Relaxed structures: MgZnSnO4

Biaxial strain was applied to MgZnSnO4 in the (001) plane. Positive strain is tensile. The atoms and the rest of the lattice relaxed, so that the only stress is the imposed one.

MgZnSnO4 (Imma), +0.8% biaxial strain in the (001) plane, relaxed in PBEsol (VASP):
{"group": "Imma", "cell": {"a": 6.13, "b": 6.158, "c": 8.513}, "sites": [["Mg", "4b", 0, 0, 0.5], ["O", "8h", 0, 0.0154, 0.7434], ["O", "8i", 0.231, 0.25, 0.5042], ["Sn", "4e", 0, 0.25, 0.1244], ["Zn", "4d", 0.25, 0.25, 0.75]]}

MgZnSnO4 (Imma), +1.6% biaxial strain in the (001) plane, relaxed in PBEsol (VASP):
{"group": "Imma", "cell": {"a": 6.179, "b": 6.207, "c": 8.412}, "sites": [["Mg", "4b", 0, 0, 0.5], ["O", "8h", 0, 0.0169, 0.7458], ["O", "8i", 0.2293, 0.25, 0.5025], ["Sn", "4e", 0, 0.25, 0.124], ["Zn", "4d", 0.25, 0.25, 0.75]]}

MgZnSnO4 (Imma), +2.4% biaxial strain in the (001) plane, relaxed in PBEsol (VASP):
{"group": "Imma", "cell": {"a": 6.228, "b": 6.256, "c": 8.306}, "sites": [["Mg", "4b", 0, 0, 0.5], ["O", "8h", 0, 0.0184, 0.7484], ["O", "8i", 0.2274, 0.25, 0.5007], ["Sn", "4e", 0, 0.25, 0.1235], ["Zn", "4d", 0.25, 0.25, 0.75]]}

MgZnSnO4 (Imma), +2.4% biaxial strain in the (001) plane, other dimensions held, relaxed in PBEsol (VASP):
{"group": "Imma", "cell": {"a": 6.228, "b": 6.256, "c": 8.611}, "sites": [["Mg", "4b", 0, 0, 0.5], ["O", "8h", 0, 0.0141, 0.7441], ["O", "8i", 0.2324, 0.25, 0.5045], ["Sn", "4e", 0, 0.25, 0.124], ["Zn", "4d", 0.25, 0.25, 0.75]]}
